Computed properties of Ge2HfSnO6 (I4/m)

Ge2HfSnO6 was built from Pb2HfTiO6 (I4/m; itself made from SrTiO3 by substitution) by replacing Ti by Sn, then replacing Pb by Ge.

Method
PBEsol: plane-wave DFT (VASP), gave the structure
HSE06@PBE: hybrid DFT (GPAW), at the PBEsol geometry
MACE-MPA-0: machine-learned potential, relaxed for itself

Computing times, on virtual CPUs of a shared server
Method | k-points | One run
PBEsol (VASP) | 6×6×6 | not given
mBJ (VASP) | 6×6×6 | not given
HSE06@PBE (GPAW) | 3×3×3 | 2 min on 2 CPUs
MACE-MPA-0 | n/a | under 1 s on 1 CPU
One run is the wall time to compute the 10-atom cell from scratch, at fixed geometry with those k-points, plus any analysis of its bands, orbitals and charges, which differs between methods.

A machine-learned potential finds that this structure, once disturbed, distorts and gains at least 155 meV per atom.

Properties
Property | Method and value
Band gap (eV) | PBEsol gives 1.48, HSE06@PBE gives 2.59
Formation energy (eV/atom) | PBEsol gives −1.823, MACE-MPA-0 gives −1.882
Volume per atom (Å³) | PBEsol gives 12.52, MACE-MPA-0 gives 12.96
Harmonic-mean electron mass (m_e) | PBEsol gives 0.403
Harmonic-mean hole mass (m_e) | PBEsol gives 0.87

In PBEsol the gap is indirect; the valence edge is mainly O p and Ge s; the conduction edge is mainly Ge p.

Stability
At 0 K, MACE-MPA-0 finds it unstable, with imaginary vibration at the zone centre (down to 244i cm⁻¹).

Structure
The crystal is tetragonal (I4/m). Its primitive cell in POSCAR format:
Ge2HfSnO6
1.0
-4.0373 2.7848 -2.7848
-4.0373 -2.7848 2.7848
4.0373 2.7848 2.7848
O Sn Hf Ge
6 1 1 2
Direct
0.8276 0.3271 0.1547
0.3271 0.1724 0.4995
0.6729 0.8276 0.5005
0.1724 0.6729 0.8453
0.7503 0.7503 0
0.2497 0.2497 0
0 0 0
0.5 0.5 0
0.75 0.25 0.5
0.25 0.75 0.5

Hf has 6 O at 2.02 to 2.06 Å; Sn has 6 O at 2.02 to 2.06 Å; Ge has 8 O at 2.43 to 2.78 Å.